Magnetic moments of NaTi6Mn2O13 (R-3)

The starting structure is that of NaTi8O13 (R-3), with the Ti on one of its sites replaced by Mn.

VASP relaxed the atoms and the lattice in PBE+U, with PBE PAW potentials (O, Na_pv, Ti_pv, Mn_pv), a 520 eV cutoff, Gaussian smearing of 0.05 eV, U = 3.9 eV on Mn d and 4×4×4 k-points along the computed cell's own vectors. r2SCAN was run once at that geometry, with no U, from the same starting spins. The spins are collinear and spin–orbit coupling is left out, so no moment has an orbital part. An atom's moment is the part within a sphere round it, so the atoms' moments needn't add up to the cell's. In a test, such moments on V to Ni lay typically 0.2 to 0.4 μB from measured ordered moments. In a test, a search of spin orders like the one below ended with antiparallel spins for three in four known antiferromagnets, and with parallel ones for seven in eight ferromagnets.

Computing times, on virtual CPUs of a shared Intel Xeon server
Method | k-points | Work | Runs | Total CPU time
PBE+U (VASP) | 4×4×4 | 1 cell of 22 atoms, relaxed | 6 | 2.6 h
r2SCAN (VASP) | 4×4×4 | 1 cell of 22 atoms, fixed geometry | 1 | 38 min
A total includes any relaxation, mostly from another method's geometry, and further runs for band edges, spin states, other properties or references, whose cells and meshes can differ.

A machine-learned potential finds that the relaxed structure, once disturbed, distorts and gains about 11 meV per atom or more. In a metal, r2SCAN tends to overstate moments. The PBE+U formation energy is against the pure elements, each relaxed by the same method but with no U on Mn. It includes the fitted corrections of Wang et al. (2021) that the Materials Project uses: −0.687 eV for each O and −1.668 eV for each Mn. In a test on known compounds, such values lay typically 0.05 eV per atom from measured enthalpies, and over 0.18 in one case of ten. It doesn't show whether the crystal is stable against other compounds.

Property | Method and value
Net spin moment of the 22-atom cell | PBE+U gives 12.96 μB, r2SCAN gives 13.00 μB
Formation energy | PBE+U gives −3.000 eV/atom
Volume | PBE+U gives 11.83 Å³ per atom

In PBE+U the state given has parallel spins, and no gap or one of under 0.1 eV. Its spins started with sizes of 0.6 μB on Ti and 5 μB on Mn. The crystal was first relaxed from a start with parallel spins, and two other patterns of signs were then tried at that geometry. The first state is the one given. The nearest other had antiparallel spins that cancel, and lay 9 meV per atom of Mn or Ti above it. So small a difference leaves the true order open. The relaxation kept the symmetry of the atoms and their starting spins. Any distortions of under 0.02 Å were then averaged out.

The crystal is trigonal (R-3). Its 22-atom cell in JSON:
{"lattice_angstrom": [[3.9794, 2.2975, 4.7443], [-3.9794, 2.2975, 4.7443], [0.0, -4.595, 4.7443]], "species": ["O", "O", "O", "O", "O", "O", "O", "O", "O", "O", "O", "O", "O", "Na", "Ti", "Ti", "Ti", "Ti", "Ti", "Ti", "Mn", "Mn"], "fractional": [[0.0, 0.0, 0.0], [0.1723, 0.2361, 0.6102], [0.6102, 0.1723, 0.2361], [0.2361, 0.6102, 0.1723], [0.8277, 0.7639, 0.3898], [0.3898, 0.8277, 0.7639], [0.7639, 0.3898, 0.8277], [0.3602, 0.2042, 0.9452], [0.9452, 0.3602, 0.2042], [0.2042, 0.9452, 0.3602], [0.6398, 0.7958, 0.0548], [0.0548, 0.6398, 0.7958], [0.7958, 0.0548, 0.6398], [0.5, 0.5, 0.5], [0.6674, 0.1251, 0.9444], [0.9444, 0.6674, 0.1251], [0.1251, 0.9444, 0.6674], [0.3326, 0.8749, 0.0556], [0.0556, 0.3326, 0.8749], [0.8749, 0.0556, 0.3326], [0.2796, 0.2796, 0.2796], [0.7204, 0.7204, 0.7204]]}

Spin moments in μB, in the same order of atoms:
PBE+U: 0.04 0.01 0.01 0.01 0.01 0.01 0.01 0.02 0.02 0.02 0.02 0.02 0.02 0.00 0.47 0.47 0.47 0.47 0.47 0.47 4.56 4.56
r2SCAN: 0.05 0.02 0.02 0.02 0.02 0.02 0.02 0.02 0.02 0.02 0.02 0.02 0.02 0.00 0.51 0.51 0.51 0.51 0.51 0.51 4.44 4.44